Relaxed structures: Zr3C2N

In Zr3C2N, every Zr atom was replaced by Ti or Hf. Each began in the structure of Zr3C2N, and the atoms and the lattice relaxed within its symmetry.

Zr3C2N (I4/mmm), relaxed in PBEsol (VASP):
{"group": "I4/mmm", "cell": {"a": 3.276, "c": 13.913}, "sites": [["C", "4e", 0, 0, 0.1654], ["N", "2b", 0, 0, 0.5], ["Zr", "2a", 0, 0, 0], ["Zr", "4e", 0, 0, 0.3335]]}

Zr3C2N (I4/mmm), relaxed in LDA (ABINIT):
{"group": "I4/mmm", "cell": {"a": 3.256, "c": 13.828}, "sites": [["C", "4e", 0, 0, 0.1654], ["N", "2b", 0, 0, 0.5], ["Zr", "2a", 0, 0, 0], ["Zr", "4e", 0, 0, 0.3336]]}

Zr3C2N (I4/mmm), relaxed in MS-PBEl (VASP):
{"group": "I4/mmm", "cell": {"a": 3.303, "c": 14.027}, "sites": [["C", "4e", 0, 0, 0.1652], ["N", "2b", 0, 0, 0.5], ["Zr", "2a", 0, 0, 0], ["Zr", "4e", 0, 0, 0.3332]]}

Zr3C2N (I4/mmm), relaxed in optB88-vdW (SIESTA):
{"group": "I4/mmm", "cell": {"a": 3.309, "c": 14.053}, "sites": [["C", "4e", 0, 0, 0.1654], ["N", "2b", 0, 0, 0.5], ["Zr", "2a", 0, 0, 0], ["Zr", "4e", 0, 0, 0.3332]]}

Ti3C2N (I4/mmm), relaxed in PBEsol (VASP):
{"group": "I4/mmm", "cell": {"a": 3.015, "c": 12.791}, "sites": [["C", "4e", 0, 0, 0.1657], ["N", "2b", 0, 0, 0.5], ["Ti", "2a", 0, 0, 0], ["Ti", "4e", 0, 0, 0.3339]]}

Ti3C2N (I4/mmm), relaxed in LDA (ABINIT):
{"group": "I4/mmm", "cell": {"a": 2.993, "c": 12.695}, "sites": [["C", "4e", 0, 0, 0.1657], ["N", "2b", 0, 0, 0.5], ["Ti", "2a", 0, 0, 0], ["Ti", "4e", 0, 0, 0.3341]]}

Ti3C2N (I4/mmm), relaxed in MS-PBEl (VASP):
{"group": "I4/mmm", "cell": {"a": 3.046, "c": 12.928}, "sites": [["C", "4e", 0, 0, 0.1656], ["N", "2b", 0, 0, 0.5], ["Ti", "2a", 0, 0, 0], ["Ti", "4e", 0, 0, 0.3335]]}

Hf3C2N (I4/mmm), relaxed in r2SCAN (VASP):
{"group": "I4/mmm", "cell": {"a": 3.247, "c": 13.794}, "sites": [["C", "4e", 0, 0, 0.1649], ["Hf", "2a", 0, 0, 0], ["Hf", "4e", 0, 0, 0.3328], ["N", "2b", 0, 0, 0.5]]}

Hf3C2N (I4/mmm), relaxed in LDA (ABINIT):
{"group": "I4/mmm", "cell": {"a": 3.199, "c": 13.59}, "sites": [["C", "4e", 0, 0, 0.1652], ["Hf", "2a", 0, 0, 0], ["Hf", "4e", 0, 0, 0.3333], ["N", "2b", 0, 0, 0.5]]}

Hf3C2N (I4/mmm), relaxed in MS-PBEl (VASP):
{"group": "I4/mmm", "cell": {"a": 3.247, "c": 13.793}, "sites": [["C", "4e", 0, 0, 0.165], ["Hf", "2a", 0, 0, 0], ["Hf", "4e", 0, 0, 0.3328], ["N", "2b", 0, 0, 0.5]]}

Hf3C2N (I4/mmm), relaxed in optB88-vdW (SIESTA):
{"group": "I4/mmm", "cell": {"a": 3.266, "c": 13.87}, "sites": [["C", "4e", 0, 0, 0.1651], ["Hf", "2a", 0, 0, 0], ["Hf", "4e", 0, 0, 0.3327], ["N", "2b", 0, 0, 0.5]]}

Ti3C2N (I4/mmm), held on the lattice of Zr3C2N, relaxed in r2SCAN (VASP):
{"group": "I4/mmm", "cell": {"a": 3.303, "c": 14.025}, "sites": [["C", "4e", 0, 0, 0.1651], ["N", "2b", 0, 0, 0.5], ["Ti", "2a", 0, 0, 0], ["Ti", "4e", 0, 0, 0.3332]]}

Ti3C2N (I4/mmm), held on the lattice of Zr3C2N, relaxed in PBEsol (VASP):
{"group": "I4/mmm", "cell": {"a": 3.276, "c": 13.914}, "sites": [["C", "4e", 0, 0, 0.1649], ["N", "2b", 0, 0, 0.5], ["Ti", "2a", 0, 0, 0], ["Ti", "4e", 0, 0, 0.334]]}

Ti3C2N (I4/mmm), held on the lattice of Zr3C2N, relaxed in LDA (ABINIT):
{"group": "I4/mmm", "cell": {"a": 3.257, "c": 13.828}, "sites": [["C", "4e", 0, 0, 0.1643], ["N", "2b", 0, 0, 0.5], ["Ti", "2a", 0, 0, 0], ["Ti", "4e", 0, 0, 0.335]]}

Ti3C2N (I4/mmm), held on the lattice of Zr3C2N, relaxed in MS-PBEl (VASP):
{"group": "I4/mmm", "cell": {"a": 3.303, "c": 14.027}, "sites": [["C", "4e", 0, 0, 0.1652], ["N", "2b", 0, 0, 0.5], ["Ti", "2a", 0, 0, 0], ["Ti", "4e", 0, 0, 0.333]]}
